Relaxed structures: Fe13Sn3

Hydrostatic pressure was applied to Fe13Sn3. The atoms and the lattice relaxed at each pressure.

Fe13Sn3 (Pm-3m), at 2.5 GPa, spin-polarized, relaxed in PBEsol (VASP):
{"group": "Pm-3m", "cell": {"a": 5.825}, "sites": [["Fe", "1a", 0, 0, 0], ["Fe", "1b", 0.5, 0.5, 0.5], ["Fe", "3c", 0, 0.5, 0.5], ["Fe", "8g", 0.2635, 0.2635, 0.2635], ["Sn", "3d", 0, 0, 0.5]]}

Fe13Sn3 (Pm-3m), at 5 GPa, spin-polarized, relaxed in PBEsol (VASP):
{"group": "Pm-3m", "cell": {"a": 5.799}, "sites": [["Fe", "1a", 0, 0, 0], ["Fe", "1b", 0.5, 0.5, 0.5], ["Fe", "3c", 0, 0.5, 0.5], ["Fe", "8g", 0.2632, 0.2632, 0.2632], ["Sn", "3d", 0, 0, 0.5]]}

Fe13Sn3 (Pm-3m), at 10 GPa, spin-polarized, relaxed in PBEsol (VASP):
{"group": "Pm-3m", "cell": {"a": 5.753}, "sites": [["Fe", "1a", 0, 0, 0], ["Fe", "1b", 0.5, 0.5, 0.5], ["Fe", "3c", 0, 0.5, 0.5], ["Fe", "8g", 0.2627, 0.2627, 0.2627], ["Sn", "3d", 0, 0, 0.5]]}
